Relaxed structures: CsClF6

In CsClF6, every Cs atom was replaced by Li or Na. Each began in the structure of CsClF6, and the atoms and the lattice relaxed within its symmetry.

CsClF6 (R-3), relaxed in HSE06 (VASP):
{"group": "R-3", "cell": {"a": 7.945, "c": 8.02}, "sites": [["Cl", "3b", 0, 0, 0.5], ["Cs", "3a", 0, 0, 0], ["F", "18f", 0.0703, 0.206, 0.6288]]}

CsClF6 (R-3), relaxed in PBEsol (VASP):
{"group": "R-3", "cell": {"a": 7.811, "c": 7.832}, "sites": [["Cl", "3b", 0, 0, 0.5], ["Cs", "3a", 0, 0, 0], ["F", "18f", 0.0622, 0.2101, 0.6339]]}

CsClF6 (R-3), relaxed in r2SCAN (VASP):
{"group": "R-3", "cell": {"a": 7.721, "c": 7.841}, "sites": [["Cl", "3b", 0, 0, 0.5], ["Cs", "3a", 0, 0, 0], ["F", "18f", 0.0476, 0.2087, 0.6334]]}

CsClF6 (R-3), relaxed in LDA (GPAW):
{"group": "R-3", "cell": {"a": 7.451, "c": 7.547}, "sites": [["Cl", "3b", 0, 0, 0.5], ["Cs", "3a", 0, 0, 0], ["F", "18f", 0.0471, 0.2138, 0.6375]]}

CsClF6 (R-3), relaxed in PBEsol+D3 (SIESTA):
{"group": "R-3", "cell": {"a": 7.676, "c": 7.795}, "sites": [["Cl", "3b", 0, 0, 0.5], ["Cs", "3a", 0, 0, 0], ["F", "18f", 0.0418, 0.2102, 0.6359]]}

LiClF6 (R-3), unstable to distortion according to a learned potential, relaxed in HSE06 (VASP):
{"group": "R-3", "cell": {"a": 8.703, "c": 5.309}, "sites": [["Cl", "3b", 0, 0, 0.5], ["F", "18f", 0.0279, 0.8548, 0.7047], ["Li", "3a", 0, 0, 0]]}

LiClF6 (R-3), unstable to distortion according to a learned potential, relaxed in PBEsol (VASP):
{"group": "R-3", "cell": {"a": 8.603, "c": 5.312}, "sites": [["Cl", "3b", 0, 0, 0.5], ["F", "18f", 0.0306, 0.8521, 0.7077], ["Li", "3a", 0, 0, 0]]}

LiClF6 (R-3), unstable to distortion according to a learned potential, relaxed in r2SCAN (VASP):
{"group": "R-3", "cell": {"a": 8.23, "c": 5.284}, "sites": [["Cl", "3b", 0, 0, 0.5], ["F", "18f", 0.0236, 0.8408, 0.7099], ["Li", "3a", 0, 0, 0]]}

LiClF6 (R-3), unstable to distortion according to a learned potential, relaxed in LDA (GPAW) (doubtful: it relaxed to a cell whose proportions differ from the given one's by over 8%):
{"group": "R-3", "cell": {"a": 7.81, "c": 5.299}, "sites": [["Cl", "3b", 0, 0, 0.5], ["F", "18f", 0.0282, 0.8355, 0.707], ["Li", "3a", 0, 0, 0]]}

LiClF6 (R-3), unstable to distortion according to a learned potential, relaxed in PBEsol+D3 (SIESTA) (doubtful: it relaxed to a cell whose proportions differ from the given one's by over 8%):
{"group": "R-3", "cell": {"a": 8.024, "c": 5.524}, "sites": [["Cl", "3b", 0, 0, 0.5], ["F", "18f", 0.0322, 0.839, 0.7021], ["Li", "3a", 0, 0, 0]]}

NaClF6 (R-3), unstable to distortion according to a learned potential, relaxed in PBEsol (VASP) (doubtful: two programs disagree under PBEsol):
{"group": "R-3", "cell": {"a": 7.452, "c": 6.465}, "sites": [["Cl", "3b", 0, 0, 0.5], ["F", "18f", 0.0836, 0.2208, 0.6663], ["Na", "3a", 0, 0, 0]]}

NaClF6 (R-3), unstable to distortion according to a learned potential, relaxed in r2SCAN (VASP) (doubtful: two programs disagree under PBEsol):
{"group": "R-3", "cell": {"a": 7.234, "c": 6.483}, "sites": [["Cl", "3b", 0, 0, 0.5], ["F", "18f", 0.0719, 0.2246, 0.6663], ["Na", "3a", 0, 0, 0]]}

NaClF6 (R-3), unstable to distortion according to a learned potential, relaxed in LDA (GPAW):
{"group": "R-3", "cell": {"a": 7.005, "c": 6.365}, "sites": [["Cl", "3b", 0, 0, 0.5], ["F", "18f", 0.0701, 0.2292, 0.6681], ["Na", "3a", 0, 0, 0]]}

NaClF6 (R-3), unstable to distortion according to a learned potential, relaxed in PBEsol+D3 (SIESTA):
{"group": "R-3", "cell": {"a": 7.214, "c": 6.589}, "sites": [["Cl", "3b", 0, 0, 0.5], ["F", "18f", 0.0662, 0.2264, 0.6655], ["Na", "3a", 0, 0, 0]]}
